Relaxed structures: NbTe

In NbTe, a fraction x of the Nb atoms was replaced by Ta. Every composition used one cell of 12 atoms with 6 of these sites, and the atoms and the lattice relaxed.

NbTe (P-6m2), relaxed in vdW-DF-cx (VASP):
{"group": "P-6m2", "cell": {"a": 3.652, "c": 3.691}, "sites": [["Nb", "1a", 0, 0, 0], ["Te", "1f", "2/3", "1/3", 0.5]]}

NbTe (P-6m2), relaxed in r2SCAN+SOC (our DFT code):
{"group": "P-6m2", "cell": {"a": 3.685, "c": 3.686}, "sites": [["Nb", "1a", 0, 0, 0], ["Te", "1f", "2/3", "1/3", 0.5]]}

NbTe (P-6m2), relaxed in HSE12 (our DFT code):
{"group": "P-6m2", "cell": {"a": 3.634, "c": 3.662}, "sites": [["Nb", "1a", 0, 0, 0], ["Te", "1f", "2/3", "1/3", 0.5]]}

TaNb5Te6 (P-62m), relaxed in PBEsol (our DFT code):
{"group": "P-62m", "cell": {"a": 6.294, "c": 7.333}, "sites": [["Nb", "1b", 0, 0, 0.5], ["Nb", "2c", "1/3", "2/3", 0], ["Nb", "2d", "1/3", "2/3", 0.5], ["Ta", "1a", 0, 0, 0], ["Te", "6i", 0, 0.6669, 0.2496]]}

TaNbTe2 (P-62m), relaxed in PBEsol (our DFT code):
{"group": "P-62m", "cell": {"a": 6.282, "c": 7.344}, "sites": [["Nb", "1a", 0, 0, 0], ["Nb", "2d", "1/3", "2/3", 0.5], ["Ta", "1b", 0, 0, 0.5], ["Ta", "2c", "1/3", "2/3", 0], ["Te", "6i", 0, 0.6667, 0.2496]]}

TaNbTe2 (P-62m), relaxed in vdW-DF-cx (VASP):
{"group": "P-62m", "cell": {"a": 6.3, "c": 7.399}, "sites": [["Nb", "1a", 0, 0, 0], ["Nb", "2d", "1/3", "2/3", 0.5], ["Ta", "1b", 0, 0, 0.5], ["Ta", "2c", "1/3", "2/3", 0], ["Te", "6i", 0, 0.6667, 0.2495]]}

TaNbTe2 (P-62m), relaxed in OFR2 (VASP):
{"group": "P-62m", "cell": {"a": 6.32, "c": 7.338}, "sites": [["Nb", "1a", 0, 0, 0], ["Nb", "2d", "1/3", "2/3", 0.5], ["Ta", "1b", 0, 0, 0.5], ["Ta", "2c", "1/3", "2/3", 0], ["Te", "6i", 0, 0.6667, 0.2496]]}

TaNbTe2 (P-62m), relaxed in r2SCAN+SOC (our DFT code):
{"group": "P-62m", "cell": {"a": 6.36, "c": 7.373}, "sites": [["Nb", "1a", 0, 0, 0], ["Nb", "2d", "1/3", "2/3", 0.5], ["Ta", "1b", 0, 0, 0.5], ["Ta", "2c", "1/3", "2/3", 0], ["Te", "6i", 0, 0.6667, 0.2494]]}

TaNbTe2 (P-62m), relaxed in HSE06 (our DFT code):
{"group": "P-62m", "cell": {"a": 6.299, "c": 7.344}, "sites": [["Nb", "1a", 0, 0, 0], ["Nb", "2d", "1/3", "2/3", 0.5], ["Ta", "1b", 0, 0, 0.5], ["Ta", "2c", "1/3", "2/3", 0], ["Te", "6i", 0, 0.6667, 0.2497]]}

TaNbTe2 (P-62m), relaxed in HSE12 (our DFT code):
{"group": "P-62m", "cell": {"a": 6.286, "c": 7.335}, "sites": [["Nb", "1a", 0, 0, 0], ["Nb", "2d", "1/3", "2/3", 0.5], ["Ta", "1b", 0, 0, 0.5], ["Ta", "2c", "1/3", "2/3", 0], ["Te", "6i", 0, 0.6667, 0.2497]]}

Ta5NbTe6 (P-62m), relaxed in PBEsol (our DFT code):
{"group": "P-62m", "cell": {"a": 6.271, "c": 7.354}, "sites": [["Nb", "1b", 0, 0, 0.5], ["Ta", "1a", 0, 0, 0], ["Ta", "2c", "1/3", "2/3", 0], ["Ta", "2d", "1/3", "2/3", 0.5], ["Te", "6i", 0, 0.6666, 0.2496]]}

TaTe (P-6m2), relaxed in r2SCAN (our DFT code):
{"group": "P-6m2", "cell": {"a": 3.663, "c": 3.683}, "sites": [["Ta", "1a", 0, 0, 0], ["Te", "1f", "2/3", "1/3", 0.5]]}

TaTe (P-6m2), relaxed in PBEsol (our DFT code):
{"group": "P-6m2", "cell": {"a": 3.617, "c": 3.68}, "sites": [["Ta", "1a", 0, 0, 0], ["Te", "1f", "2/3", "1/3", 0.5]]}

TaTe (P-6m2), relaxed in OFR2 (VASP):
{"group": "P-6m2", "cell": {"a": 3.641, "c": 3.673}, "sites": [["Ta", "1a", 0, 0, 0], ["Te", "1f", "2/3", "1/3", 0.5]]}

TaTe (P-6m2), relaxed in r2SCAN+SOC (our DFT code):
{"group": "P-6m2", "cell": {"a": 3.661, "c": 3.685}, "sites": [["Ta", "1a", 0, 0, 0], ["Te", "1f", "2/3", "1/3", 0.5]]}

TaTe (P-6m2), relaxed in HSE06 (our DFT code):
{"group": "P-6m2", "cell": {"a": 3.632, "c": 3.677}, "sites": [["Ta", "1a", 0, 0, 0], ["Te", "1f", "2/3", "1/3", 0.5]]}
